Relaxed structures: LaInTe2

In LaInTe2, every Te atom was replaced by S or Se. Each began in the structure of LaInTe2, and the atoms and the lattice relaxed within its symmetry.

LaInTe2 (Amm2), relaxed in LDA (Quantum ESPRESSO):
{"group": "Amm2", "cell": {"a": 4.586, "b": 4.335, "c": 11.773}, "sites": [["In", "2b", 0.5, 0, 0.1971], ["La", "2a", 0, 0, 0.9999], ["Te", "2a", 0, 0, 0.7115], ["Te", "2b", 0.5, 0, 0.4368]]}

LaInTe2 (Amm2), relaxed in r2SCAN (VASP):
{"group": "Amm2", "cell": {"a": 4.686, "b": 4.455, "c": 12.117}, "sites": [["In", "2b", 0.5, 0, 0.1991], ["La", "2a", 0, 0, 0.001], ["Te", "2a", 0, 0, 0.7103], ["Te", "2b", 0.5, 0, 0.4349]]}

LaInTe2 (Amm2), relaxed in mBEEF (VASP):
{"group": "Amm2", "cell": {"a": 4.683, "b": 4.432, "c": 12.115}, "sites": [["In", "2b", 0.5, 0, 0.1994], ["La", "2a", 0, 0, 0.0027], ["Te", "2a", 0, 0, 0.7079], ["Te", "2b", 0.5, 0, 0.4352]]}

LaInS2 (Amm2), relaxed in LDA (Quantum ESPRESSO):
{"group": "Amm2", "cell": {"a": 4.237, "b": 3.921, "c": 10.751}, "sites": [["In", "2b", 0.5, 0, 0.209], ["La", "2a", 0, 0, 0.9894], ["S", "2a", 0, 0, 0.7063], ["S", "2b", 0.5, 0, 0.4406]]}

LaInS2 (Amm2), relaxed in r2SCAN (VASP):
{"group": "Amm2", "cell": {"a": 4.302, "b": 4.037, "c": 11.028}, "sites": [["In", "2b", 0.5, 0, 0.2091], ["La", "2a", 0, 0, 0.9912], ["S", "2a", 0, 0, 0.708], ["S", "2b", 0.5, 0, 0.4369]]}

LaInS2 (Amm2), relaxed in mBEEF (VASP):
{"group": "Amm2", "cell": {"a": 4.31, "b": 4.034, "c": 11.046}, "sites": [["In", "2b", 0.5, 0, 0.2094], ["La", "2a", 0, 0, 0.993], ["S", "2a", 0, 0, 0.7059], ["S", "2b", 0.5, 0, 0.437]]}

LaInSe2 (Amm2), relaxed in LDA (Quantum ESPRESSO):
{"group": "Amm2", "cell": {"a": 4.369, "b": 4.079, "c": 11.126}, "sites": [["In", "2b", 0.5, 0, 0.2049], ["La", "2a", 0, 0, 0.993], ["Se", "2a", 0, 0, 0.7075], ["Se", "2b", 0.5, 0, 0.4399]]}

LaInSe2 (Amm2), relaxed in r2SCAN (VASP):
{"group": "Amm2", "cell": {"a": 4.446, "b": 4.191, "c": 11.422}, "sites": [["In", "2b", 0.5, 0, 0.2056], ["La", "2a", 0, 0, 0.9947], ["Se", "2a", 0, 0, 0.7082], ["Se", "2b", 0.5, 0, 0.4368]]}

LaInSe2 (Amm2), relaxed in mBEEF (VASP):
{"group": "Amm2", "cell": {"a": 4.451, "b": 4.183, "c": 11.458}, "sites": [["In", "2b", 0.5, 0, 0.2058], ["La", "2a", 0, 0, 0.9973], ["Se", "2a", 0, 0, 0.7057], ["Se", "2b", 0.5, 0, 0.4366]]}

LaInSe2 (Amm2), held on the lattice of LaInTe2, relaxed in PBEsol (VASP):
{"group": "Amm2", "cell": {"a": 4.633, "b": 4.368, "c": 11.87}, "sites": [["In", "2b", 0.5, 0, 0.2092], ["La", "2a", 0, 0, 0.0013], ["Se", "2a", 0, 0, 0.6966], ["Se", "2b", 0.5, 0, 0.4381]]}

LaInSe2 (Amm2), held on the lattice of LaInTe2, relaxed in LDA (Quantum ESPRESSO):
{"group": "Amm2", "cell": {"a": 4.585, "b": 4.335, "c": 11.774}, "sites": [["In", "2b", 0.5, 0, 0.209], ["La", "2a", 0, 0, 0.0006], ["Se", "2a", 0, 0, 0.6979], ["Se", "2b", 0.5, 0, 0.4378]]}

LaInSe2 (Amm2), held on the lattice of LaInTe2, relaxed in r2SCAN (VASP):
{"group": "Amm2", "cell": {"a": 4.687, "b": 4.454, "c": 12.117}, "sites": [["In", "2b", 0.5, 0, 0.2113], ["La", "2a", 0, 0, 0.0056], ["Se", "2a", 0, 0, 0.694], ["Se", "2b", 0.5, 0, 0.4344]]}

LaInSe2 (Amm2), held on the lattice of LaInTe2, relaxed in mBEEF (VASP):
{"group": "Amm2", "cell": {"a": 4.683, "b": 4.432, "c": 12.119}, "sites": [["In", "2b", 0.5, 0, 0.2123], ["La", "2a", 0, 0, 0.0088], ["Se", "2a", 0, 0, 0.6898], ["Se", "2b", 0.5, 0, 0.4343]]}
